Relaxed structures: Rb2NbSeBr3Cl2

In Rb2NbSeBr3Cl2, every Cl atom was replaced by F or I. Each began in the structure of Rb2NbSeBr3Cl2, and the atoms and the lattice relaxed within its symmetry.

Rb2NbSeBr3Cl2 (Fmm2), relaxed in LDA (GPAW):
{"group": "Fmm2", "cell": {"a": 9.74, "b": 10.033, "c": 10.223}, "sites": [["Br", "4a", 0, 0, 0.5069], ["Br", "8c", 0, 0.2477, 0.2479], ["Cl", "8d", 0.2409, 0, 0.7478], ["Nb", "4a", 0, 0, 0.7766], ["Rb", "8b", 0.25, 0.25, 0.5], ["Se", "4a", 0, 0, 0.0027]]}

Rb2NbSeBr3Cl2 (Fmm2), relaxed in mBEEF (VASP):
{"group": "Fmm2", "cell": {"a": 10.297, "b": 10.632, "c": 10.972}, "sites": [["Br", "4a", 0, 0, 0.517], ["Br", "8c", 0, 0.2415, 0.7495], ["Cl", "8d", 0.2303, 0, 0.7487], ["Nb", "4a", 0, 0, 0.7756], ["Rb", "8b", 0.25, 0.25, 0.0012], ["Se", "4a", 0, 0, 0.9862]]}

Rb2NbSeBr3Cl2 (Fmm2), relaxed in HISS (our DFT code):
{"group": "Fmm2", "cell": {"a": 10.285, "b": 10.513, "c": 10.75}, "sites": [["Br", "4a", 0, 0, 0.5168], ["Br", "8c", 0, 0.2429, 0.7488], ["Cl", "8d", 0.23, 0, 0.7485], ["Nb", "4a", 0, 0, 0.7758], ["Rb", "8b", 0.25, 0.25, 0.0006], ["Se", "4a", 0, 0, 0.9891]]}

Rb2NbSeBr3Cl2 (Fmm2), relaxed in HSE06 (VASP):
{"group": "Fmm2", "cell": {"a": 10.326, "b": 10.59, "c": 10.916}, "sites": [["Br", "4a", 0, 0, 0.5187], ["Br", "8c", 0, 0.2417, 0.7491], ["Cl", "8d", 0.2292, 0, 0.7486], ["Nb", "4a", 0, 0, 0.7757], ["Rb", "8b", 0.25, 0.25, 0.0003], ["Se", "4a", 0, 0, 0.9871]]}

Rb2NbSeBr3F2 (Fmm2), unstable to distortion according to a learned potential, relaxed in PBEsol (our DFT code):
{"group": "Fmm2", "cell": {"a": 9.547, "b": 10.3, "c": 10.786}, "sites": [["Br", "4a", 0, 0, 0.5135], ["Br", "8c", 0, 0.2497, 0.7488], ["F", "8d", 0.1961, 0, 0.7457], ["Nb", "4a", 0, 0, 0.7743], ["Rb", "8b", 0.25, 0.25, 0.0044], ["Se", "4a", 0, 0, 0.992]]}

Rb2NbSeBr3F2 (Fmm2), unstable to distortion according to a learned potential, relaxed in LDA (GPAW):
{"group": "Fmm2", "cell": {"a": 9.099, "b": 10.087, "c": 10.39}, "sites": [["Br", "4a", 0, 0, 0.5068], ["Br", "8c", 0, 0.2464, 0.2494], ["F", "8d", 0.2024, 0, 0.7446], ["Nb", "4a", 0, 0, 0.775], ["Rb", "8b", 0.25, 0.25, 0.0041], ["Se", "4a", 0, 0, 0.9995]]}

Rb2NbSeBr3F2 (Fmm2), unstable to distortion according to a learned potential, relaxed in mBEEF (VASP):
{"group": "Fmm2", "cell": {"a": 9.57, "b": 10.612, "c": 11.151}, "sites": [["Br", "4a", 0, 0, 0.5157], ["Br", "8c", 0, 0.2442, 0.7509], ["F", "8d", 0.1943, 0, 0.7434], ["Nb", "4a", 0, 0, 0.7744], ["Rb", "8b", 0.25, 0.25, 0.0077], ["Se", "4a", 0, 0, 0.9832]]}

Rb2NbSeBr3F2 (Fmm2), unstable to distortion according to a learned potential, relaxed in HISS (our DFT code):
{"group": "Fmm2", "cell": {"a": 9.7, "b": 10.507, "c": 11.02}, "sites": [["Br", "4a", 0, 0, 0.5176], ["Br", "8c", 0, 0.245, 0.7491], ["F", "8d", 0.1913, 0, 0.7451], ["Nb", "4a", 0, 0, 0.7739], ["Rb", "8b", 0.25, 0.25, 0.0066], ["Se", "4a", 0, 0, 0.9843]]}

Rb2NbSeBr3F2 (Fmm2), unstable to distortion according to a learned potential, relaxed in HSE06 (VASP):
{"group": "Fmm2", "cell": {"a": 9.749, "b": 10.551, "c": 11.119}, "sites": [["Br", "4a", 0, 0, 0.5183], ["Br", "8c", 0, 0.2445, 0.7493], ["F", "8d", 0.1912, 0, 0.7453], ["Nb", "4a", 0, 0, 0.7738], ["Rb", "8b", 0.25, 0.25, 0.0065], ["Se", "4a", 0, 0, 0.9833]]}

Rb2NbSeI2Br3 (Fmm2), relaxed in PBEsol (our DFT code):
{"group": "Fmm2", "cell": {"a": 10.603, "b": 10.794, "c": 10.782}, "sites": [["Br", "4a", 0, 0, 0.5213], ["Br", "8d", 0.2392, 0, 0.7492], ["I", "8c", 0, 0.2414, 0.2479], ["Nb", "4a", 0, 0, 0.7752], ["Rb", "8b", 0.25, 0.25, 0.4981], ["Se", "4a", 0, 0, 0.9906]]}

Rb2NbSeI2Br3 (Fmm2), relaxed in LDA (GPAW):
{"group": "Fmm2", "cell": {"a": 10.301, "b": 10.594, "c": 10.455}, "sites": [["Br", "4a", 0, 0, 0.5159], ["Br", "8d", 0.244, 0, 0.7487], ["I", "8c", 0, 0.2388, 0.2474], ["Nb", "4a", 0, 0, 0.7764], ["Rb", "8b", 0.25, 0.25, 0.498], ["Se", "4a", 0, 0, 0.9969]]}

Rb2NbSeI2Br3 (Fmm2), relaxed in mBEEF (VASP):
{"group": "Fmm2", "cell": {"a": 10.923, "b": 11.293, "c": 11.191}, "sites": [["Br", "4a", 0, 0, 0.5262], ["Br", "8d", 0.2333, 0, 0.7495], ["I", "8c", 0, 0.2498, 0.7495], ["Nb", "4a", 0, 0, 0.7741], ["Rb", "8b", 0.25, 0.25, 0.4998], ["Se", "4a", 0, 0, 0.9796]]}

Rb2NbSeI2Br3 (Fmm2), relaxed in HISS (our DFT code):
{"group": "Fmm2", "cell": {"a": 10.865, "b": 11.063, "c": 10.969}, "sites": [["Br", "4a", 0, 0, 0.5252], ["Br", "8d", 0.2336, 0, 0.7495], ["I", "8c", 0, 0.2469, 0.2487], ["Nb", "4a", 0, 0, 0.7749], ["Rb", "8b", 0.25, 0.25, 0.4989], ["Se", "4a", 0, 0, 0.9831]]}

Rb2NbSeI2Br3 (Fmm2), relaxed in HSE06 (VASP):
{"group": "Fmm2", "cell": {"a": 10.904, "b": 11.17, "c": 11.115}, "sites": [["Br", "4a", 0, 0, 0.527], ["Br", "8d", 0.2331, 0, 0.7495], ["I", "8c", 0, 0.2486, 0.2491], ["Nb", "4a", 0, 0, 0.7745], ["Rb", "8b", 0.25, 0.25, 0.4988], ["Se", "4a", 0, 0, 0.9812]]}
